Relaxed structures: Ag3AlF8

A uniaxial stress strained Ag3AlF8 along [100]. Positive strain is tensile. Indices refer to the conventional cell of the ordered crystal (C222). The atoms and the rest of the lattice relaxed, so that the only stress is the imposed one.

Ag3AlF8 (C222), unstable to distortion according to a learned potential, relaxed in PBEsol (VASP):
{"group": "C222", "cell": {"a": 5.579, "b": 10.66, "c": 6.209}, "sites": [["Ag", "2a", 0, 0, 0], ["Ag", "4k", 0.25, 0.25, 0.7502], ["Al", "2d", 0, 0, 0.5], ["F", "4g", 0, 0.2267, 0], ["F", "4h", 0, 0.1778, 0.5], ["F", "8l", 0.2259, 0.0075, 0.7056]]}

Ag3AlF8 (C222), -2% uniaxial strain along [100], relaxed in r2SCAN (VASP):
{"group": "C222", "cell": {"a": 5.453, "b": 10.67, "c": 6.295}, "sites": [["Ag", "2a", 0, 0, 0], ["Ag", "4k", 0.25, 0.25, 0.7495], ["Al", "2d", 0, 0, 0.5], ["F", "4g", 0, 0.2269, 0], ["F", "4h", 0, 0.1764, 0.5], ["F", "8l", 0.229, 0.0075, 0.7029]]}

Ag3AlF8 (C222), -2% uniaxial strain along [100], relaxed in PBEsol (VASP):
{"group": "C222", "cell": {"a": 5.468, "b": 10.747, "c": 6.238}, "sites": [["Ag", "2a", 0, 0, 0], ["Ag", "4k", 0.25, 0.25, 0.7493], ["Al", "2d", 0, 0, 0.5], ["F", "4g", 0, 0.2234, 0], ["F", "4h", 0, 0.1767, 0.5], ["F", "8l", 0.2297, 0.008, 0.7051]]}

Ag3AlF8 (C222), -1% uniaxial strain along [100], relaxed in r2SCAN (VASP):
{"group": "C222", "cell": {"a": 5.508, "b": 10.626, "c": 6.282}, "sites": [["Ag", "2a", 0, 0, 0], ["Ag", "4k", 0.25, 0.25, 0.75], ["Al", "2d", 0, 0, 0.5], ["F", "4g", 0, 0.2284, 0], ["F", "4h", 0, 0.177, 0.5], ["F", "8l", 0.2271, 0.0072, 0.7031]]}

Ag3AlF8 (C222), -1% uniaxial strain along [100], relaxed in PBEsol (VASP):
{"group": "C222", "cell": {"a": 5.524, "b": 10.704, "c": 6.223}, "sites": [["Ag", "2a", 0, 0, 0], ["Ag", "4k", 0.25, 0.25, 0.7498], ["Al", "2d", 0, 0, 0.5], ["F", "4g", 0, 0.2252, 0], ["F", "4h", 0, 0.1772, 0.5], ["F", "8l", 0.2278, 0.0077, 0.7054]]}

Ag3AlF8 (C222), +1% uniaxial strain along [100], relaxed in r2SCAN (VASP):
{"group": "C222", "cell": {"a": 5.62, "b": 10.549, "c": 6.254}, "sites": [["Ag", "2a", 0, 0, 0], ["Ag", "4k", 0.25, 0.25, 0.7509], ["Al", "2d", 0, 0, 0.5], ["F", "4g", 0, 0.231, 0], ["F", "4h", 0, 0.178, 0.5], ["F", "8l", 0.2234, 0.0069, 0.7037]]}

Ag3AlF8 (C222), +1% uniaxial strain along [100], relaxed in PBEsol (VASP):
{"group": "C222", "cell": {"a": 5.635, "b": 10.628, "c": 6.194}, "sites": [["Ag", "2a", 0, 0, 0], ["Ag", "4k", 0.25, 0.25, 0.7507], ["Al", "2d", 0, 0, 0.5], ["F", "4g", 0, 0.228, 0], ["F", "4h", 0, 0.1782, 0.5], ["F", "8l", 0.2241, 0.0074, 0.7059]]}

Ag3AlF8 (C222), +2% uniaxial strain along [100], relaxed in r2SCAN (VASP):
{"group": "C222", "cell": {"a": 5.675, "b": 10.509, "c": 6.241}, "sites": [["Ag", "2a", 0, 0, 0], ["Ag", "4k", 0.25, 0.25, 0.7514], ["Al", "2d", 0, 0, 0.5], ["F", "4g", 0, 0.2322, 0], ["F", "4h", 0, 0.1786, 0.5], ["F", "8l", 0.2216, 0.0067, 0.7039]]}

Ag3AlF8 (C222), +2% uniaxial strain along [100], relaxed in PBEsol (VASP):
{"group": "C222", "cell": {"a": 5.691, "b": 10.581, "c": 6.181}, "sites": [["Ag", "2a", 0, 0, 0], ["Ag", "4k", 0.25, 0.25, 0.7512], ["Al", "2d", 0, 0, 0.5], ["F", "4g", 0, 0.2295, 0], ["F", "4h", 0, 0.1788, 0.5], ["F", "8l", 0.2223, 0.0072, 0.7061]]}

Ag3AlF8 (C222), +2% uniaxial strain along [100], other dimensions held, relaxed in r2SCAN (VASP):
{"group": "C222", "cell": {"a": 5.675, "b": 10.594, "c": 6.267}, "sites": [["Ag", "2a", 0, 0, 0], ["Ag", "4k", 0.25, 0.25, 0.7513], ["Al", "2d", 0, 0, 0.5], ["F", "4g", 0, 0.23, 0], ["F", "4h", 0, 0.1775, 0.5], ["F", "8l", 0.221, 0.0075, 0.7038]]}

Ag3AlF8 (C222), +2% uniaxial strain along [100], other dimensions held, relaxed in PBEsol (VASP):
{"group": "C222", "cell": {"a": 5.691, "b": 10.663, "c": 6.209}, "sites": [["Ag", "2a", 0, 0, 0], ["Ag", "4k", 0.25, 0.25, 0.7512], ["Al", "2d", 0, 0, 0.5], ["F", "4g", 0, 0.2275, 0], ["F", "4h", 0, 0.1779, 0.5], ["F", "8l", 0.2216, 0.0079, 0.706]]}
